Relaxed structures: BaTaO3

Biaxial strain was applied to BaTaO3 in the (111) plane. Positive strain is tensile. The atoms and the rest of the lattice relaxed, so that the only stress is the imposed one.

BaTaO3 (Pm-3m), relaxed in LDA (VASP):
{"group": "Pm-3m", "cell": {"a": 4.046}, "sites": [["Ba", "1b", 0.5, 0.5, 0.5], ["O", "3d", 0, 0, 0.5], ["Ta", "1a", 0, 0, 0]]}

BaTaO3 (Pm-3m), relaxed in r2SCAN+rVV10 (VASP):
{"group": "Pm-3m", "cell": {"a": 4.085}, "sites": [["Ba", "1b", 0.5, 0.5, 0.5], ["O", "3d", 0, 0, 0.5], ["Ta", "1a", 0, 0, 0]]}

BaTaO3 (Pm-3m), relaxed in rev-vdW-DF2 (CP2K):
{"group": "Pm-3m", "cell": {"a": 4.098}, "sites": [["Ba", "1b", 0.5, 0.5, 0.5], ["O", "3d", 0, 0, 0.5], ["Ta", "1a", 0, 0, 0]]}

BaTaO3 (Pm-3m), -2% biaxial strain in the (111) plane, relaxed in r2SCAN (VASP):
{"group": "R-3m", "cell": {"a": 5.676, "c": 7.231}, "sites": [["Ba", "3b", 0, 0, 0.5], ["O", "9d", 0, 0.5, 0.5], ["Ta", "3a", 0, 0, 0]]}

BaTaO3 (Pm-3m), -2% biaxial strain in the (111) plane, relaxed in PBEsol (Quantum ESPRESSO):
{"group": "R-3m", "cell": {"a": 5.65, "c": 7.204}, "sites": [["Ba", "3b", 0, 0, 0.5], ["O", "9d", 0, 0.5, 0.5], ["Ta", "3a", 0, 0, 0]]}

BaTaO3 (Pm-3m), -2% biaxial strain in the (111) plane, relaxed in LDA (VASP):
{"group": "R-3m", "cell": {"a": 5.607, "c": 7.155}, "sites": [["Ba", "3b", 0, 0, 0.5], ["O", "9d", 0, 0.5, 0.5], ["Ta", "3a", 0, 0, 0]]}

BaTaO3 (Pm-3m), -2% biaxial strain in the (111) plane, relaxed in r2SCAN+rVV10 (VASP):
{"group": "R-3m", "cell": {"a": 5.662, "c": 7.216}, "sites": [["Ba", "3b", 0, 0, 0.5], ["O", "9d", 0, 0.5, 0.5], ["Ta", "3a", 0, 0, 0]]}

BaTaO3 (Pm-3m), -2% biaxial strain in the (111) plane, relaxed in rev-vdW-DF2 (CP2K):
{"group": "R-3m", "cell": {"a": 5.68, "c": 7.226}, "sites": [["Ba", "3b", 0, 0, 0.5], ["O", "9d", 0, 0.5, 0.5], ["Ta", "3a", 0, 0, 0]]}

BaTaO3 (Pm-3m), -1% biaxial strain in the (111) plane, relaxed in r2SCAN (VASP):
{"group": "R-3m", "cell": {"a": 5.734, "c": 7.161}, "sites": [["Ba", "3b", 0, 0, 0.5], ["O", "9d", 0, 0.5, 0.5], ["Ta", "3a", 0, 0, 0]]}

BaTaO3 (Pm-3m), -1% biaxial strain in the (111) plane, relaxed in PBEsol (Quantum ESPRESSO):
{"group": "R-3m", "cell": {"a": 5.707, "c": 7.132}, "sites": [["Ba", "3b", 0, 0, 0.5], ["O", "9d", 0, 0.5, 0.5], ["Ta", "3a", 0, 0, 0]]}

BaTaO3 (Pm-3m), -1% biaxial strain in the (111) plane, relaxed in LDA (VASP):
{"group": "R-3m", "cell": {"a": 5.664, "c": 7.08}, "sites": [["Ba", "3b", 0, 0, 0.5], ["O", "9d", 0, 0.5, 0.5], ["Ta", "3a", 0, 0, 0]]}

BaTaO3 (Pm-3m), -1% biaxial strain in the (111) plane, relaxed in r2SCAN+rVV10 (VASP):
{"group": "R-3m", "cell": {"a": 5.72, "c": 7.145}, "sites": [["Ba", "3b", 0, 0, 0.5], ["O", "9d", 0, 0.5, 0.5], ["Ta", "3a", 0, 0, 0]]}

BaTaO3 (Pm-3m), -1% biaxial strain in the (111) plane, relaxed in rev-vdW-DF2 (CP2K):
{"group": "R-3m", "cell": {"a": 5.738, "c": 7.161}, "sites": [["Ba", "3b", 0, 0, 0.5], ["O", "9d", 0, 0.5, 0.5], ["Ta", "3a", 0, 0, 0]]}

BaTaO3 (Pm-3m), +1% biaxial strain in the (111) plane, relaxed in r2SCAN (VASP):
{"group": "R-3m", "cell": {"a": 5.85, "c": 7.029}, "sites": [["Ba", "3b", 0, 0, 0.5], ["O", "9d", 0, 0.5, 0.5], ["Ta", "3a", 0, 0, 0]]}

BaTaO3 (Pm-3m), +1% biaxial strain in the (111) plane, relaxed in PBEsol (Quantum ESPRESSO):
{"group": "R-3m", "cell": {"a": 5.823, "c": 6.993}, "sites": [["Ba", "3b", 0, 0, 0.5], ["O", "9d", 0, 0.5, 0.5], ["Ta", "3a", 0, 0, 0]]}

BaTaO3 (Pm-3m), +1% biaxial strain in the (111) plane, relaxed in LDA (VASP):
{"group": "R-3m", "cell": {"a": 5.779, "c": 6.938}, "sites": [["Ba", "3b", 0, 0, 0.5], ["O", "9d", 0, 0.5, 0.5], ["Ta", "3a", 0, 0, 0]]}

BaTaO3 (Pm-3m), +1% biaxial strain in the (111) plane, relaxed in r2SCAN+rVV10 (VASP):
{"group": "R-3m", "cell": {"a": 5.835, "c": 7.01}, "sites": [["Ba", "3b", 0, 0, 0.5], ["O", "9d", 0, 0.5, 0.5], ["Ta", "3a", 0, 0, 0]]}

BaTaO3 (Pm-3m), +1% biaxial strain in the (111) plane, relaxed in rev-vdW-DF2 (CP2K):
{"group": "R-3m", "cell": {"a": 5.854, "c": 7.039}, "sites": [["Ba", "3b", 0, 0, 0.5], ["O", "9d", 0, 0.5, 0.5], ["Ta", "3a", 0, 0, 0]]}

BaTaO3 (Pm-3m), +2% biaxial strain in the (111) plane, relaxed in r2SCAN (VASP):
{"group": "R-3m", "cell": {"a": 5.908, "c": 6.968}, "sites": [["Ba", "3b", 0, 0, 0.5], ["O", "9d", 0, 0.5, 0.5], ["Ta", "3a", 0, 0, 0]]}

BaTaO3 (Pm-3m), +2% biaxial strain in the (111) plane, relaxed in PBEsol (Quantum ESPRESSO):
{"group": "R-3m", "cell": {"a": 5.88, "c": 6.93}, "sites": [["Ba", "3b", 0, 0, 0.5], ["O", "9d", 0, 0.5, 0.5], ["Ta", "3a", 0, 0, 0]]}

BaTaO3 (Pm-3m), +2% biaxial strain in the (111) plane, relaxed in LDA (VASP):
{"group": "R-3m", "cell": {"a": 5.836, "c": 6.873}, "sites": [["Ba", "3b", 0, 0, 0.5], ["O", "9d", 0, 0.5, 0.5], ["Ta", "3a", 0, 0, 0]]}

BaTaO3 (Pm-3m), +2% biaxial strain in the (111) plane, relaxed in r2SCAN+rVV10 (VASP):
{"group": "R-3m", "cell": {"a": 5.893, "c": 6.948}, "sites": [["Ba", "3b", 0, 0, 0.5], ["O", "9d", 0, 0.5, 0.5], ["Ta", "3a", 0, 0, 0]]}

BaTaO3 (Pm-3m), +2% biaxial strain in the (111) plane, relaxed in rev-vdW-DF2 (CP2K):
{"group": "R-3m", "cell": {"a": 5.912, "c": 6.983}, "sites": [["Ba", "3b", 0, 0, 0.5], ["O", "9d", 0, 0.5, 0.5], ["Ta", "3a", 0, 0, 0]]}

BaTaO3 (Pm-3m), +2% biaxial strain in the (111) plane, other dimensions held, relaxed in r2SCAN (VASP):
{"group": "R-3m", "cell": {"a": 5.908, "c": 7.094}, "sites": [["Ba", "3b", 0, 0, 0.5], ["O", "9d", 0, 0.5, 0.5], ["Ta", "3a", 0, 0, 0]]}

BaTaO3 (Pm-3m), +2% biaxial strain in the (111) plane, other dimensions held, relaxed in PBEsol (Quantum ESPRESSO):
{"group": "R-3m", "cell": {"a": 5.88, "c": 7.061}, "sites": [["Ba", "3b", 0, 0, 0.5], ["O", "9d", 0, 0.5, 0.5], ["Ta", "3a", 0, 0, 0]]}

BaTaO3 (Pm-3m), +2% biaxial strain in the (111) plane, other dimensions held, relaxed in LDA (VASP):
{"group": "R-3m", "cell": {"a": 5.836, "c": 7.007}, "sites": [["Ba", "3b", 0, 0, 0.5], ["O", "9d", 0, 0.5, 0.5], ["Ta", "3a", 0, 0, 0]]}

BaTaO3 (Pm-3m), +2% biaxial strain in the (111) plane, other dimensions held, relaxed in r2SCAN+rVV10 (VASP):
{"group": "R-3m", "cell": {"a": 5.893, "c": 7.076}, "sites": [["Ba", "3b", 0, 0, 0.5], ["O", "9d", 0, 0.5, 0.5], ["Ta", "3a", 0, 0, 0]]}

BaTaO3 (Pm-3m), +2% biaxial strain in the (111) plane, other dimensions held, relaxed in rev-vdW-DF2 (CP2K):
{"group": "R-3m", "cell": {"a": 5.912, "c": 7.099}, "sites": [["Ba", "3b", 0, 0, 0.5], ["O", "9d", 0, 0.5, 0.5], ["Ta", "3a", 0, 0, 0]]}
